Relaxed structures: Ga3PAs2

One point defect at a time was put into Ga3PAs2: P-on-Ga antisite (site 2 of 6); P-on-Ga antisite (site 3 of 6). The perfect cell has 36 atoms. Its lattice was held, and the atoms relaxed.

A neutral P-on-Ga antisite (site 2 of 6) in Ga3PAs2 (P3m1), 36-atom cell, relaxed in PBEsol (VASP):
{"group": "P31m", "cell": {"a": 6.841, "c": 19.336}, "sites": [["As", "1a", 0, 0, 0.7131], ["As", "2b", "1/3", "2/3", 0.7114], ["As", "3c", 0, 0.3323, 0.542], ["As", "3c", 0, 0.3331, 0.0414], ["As", "3c", 0, 0.6663, 0.3719], ["Ga", "1a", 0, 0, 0.3285], ["Ga", "2b", "1/3", "2/3", 0.3281], ["Ga", "2b", "1/3", "2/3", 0.8377], ["Ga", "3c", 0, 0.3329, 0.1683], ["Ga", "3c", 0, 0.3342, 0.6683], ["Ga", "3c", 0, 0.6659, 0.4983], ["Ga", "3c", 0, 0.6662, 0.9978], ["P", "1a", 0, 0, 0.2068], ["P", "1a", 0, 0, 0.8411], ["P", "2b", "1/3", "2/3", 0.2064], ["P", "3c", 0, 0.6544, 0.8765]]}

A neutral P-on-Ga antisite (site 3 of 6) in Ga3PAs2 (P3m1), 36-atom cell, spin-polarized, relaxed in PBEsol (VASP):
{"group": "P31m", "cell": {"a": 6.841, "c": 19.336}, "sites": [["As", "1a", 0, 0, 0.0422], ["As", "1a", 0, 0, 0.5362], ["As", "2b", "1/3", "2/3", 0.0422], ["As", "2b", "1/3", "2/3", 0.5404], ["As", "3c", 0, 0.3351, 0.3701], ["As", "3c", 0, 0.6658, 0.7148], ["Ga", "1a", 0, 0, 0.1681], ["Ga", "2b", "1/3", "2/3", 0.1685], ["Ga", "2b", "1/3", "2/3", 0.6667], ["Ga", "3c", 0, 0.3331, 0.9995], ["Ga", "3c", 0, 0.3338, 0.4959], ["Ga", "3c", 0, 0.6671, 0.8415], ["Ga", "3c", 0, 0.6676, 0.3271], ["P", "1a", 0, 0, 0.6701], ["P", "3c", 0, 0.3336, 0.8779], ["P", "3c", 0, 0.6672, 0.2057]]}
